Computed properties of BeHgGe2P4 (Aem2)

BeHgGe2P4 was built from BeCdGe2P4 (I-4) by replacing Cd by Hg, then rearranging the Be and Ge atoms into a pattern of space group Aem2.

Method
VASP relaxed the cell in HSE06, with PBE PAW potentials (Be, P, Ge_d, Hg), a 500 eV cutoff, Gaussian smearing of 0.02 eV, 25% exact exchange screened at 0.2 1/Å, and energies, forces and stresses corrected to twice the k-points along each axis by r2SCAN's change. A copy was also relaxed with r2SCAN (VASP) and the machine-learned potential PET-MAD-S 1.6.

Computing times, on virtual CPUs of a shared Intel Xeon server
Method | k-points | One run
HSE06 (VASP) | 3×3×2 | not given
r2SCAN (VASP) | 4×4×3 | not given
GLLB-SC (GPAW) | 4×4×3 | 1.9 min on 2 CPUs
B3LYP (VASP) | 2×2×2 | not given
PET-MAD-S 1.6 | n/a | under 1 s on 1 CPU
One run is the wall time to compute the 16-atom cell from scratch, at fixed geometry with those k-points, plus any analysis of its bands, orbitals and charges, which differs between methods. Semilocal runs correct the energies, forces and stresses of HSE06 (VASP) for a coarse k-mesh, and a single run's time leaves them out.

Spin-orbit coupling is left out of the properties listed below, though the crystal holds Hg. The formation energy's elemental references include orthorhombic P. The HSE06 k-mesh is coarse, which can put its gap about 0.05 eV off.

Structure
Orthorhombic, Aem2 (No. 39), with a = 7.694 Å, b = 7.691 Å, c = 10.699 Å
Be 4a (0, 0, 0.4902)
Ge 4b (1/2, 0, 0.0081), 4c (0.241, 1/4, 0.2509)
P 4c (0.021, 1/4, 0.3945), 4c (0.491, 1/4, 0.3770), 8d (0.236, 0.015, 0.1144)
Hg 4c (0.230, 1/4, 0.7504)

Stability
At 0 K, PET-MAD-S 1.6 finds no imaginary vibration in a supercell of 64 atoms. In HSE06 another ordering, of space group C2, lies 29 meV/atom lower.

Properties
Method | Band gap (eV) | Formation energy (eV/atom) | Volume per atom (Å³) | Bulk modulus (GPa)
HSE06 | 1.19 | −0.110 | 19.78 | n/a
r2SCAN | 0.73 | −0.104 | 19.88 | n/a
PET-MAD-S 1.6 | n/a | −0.120 | 19.93 | 76

In HSE06 the gap is indirect; the valence edge is mainly P p. The hybrid B3LYP in the program VASP disagrees on the band gap, giving 1.68 eV.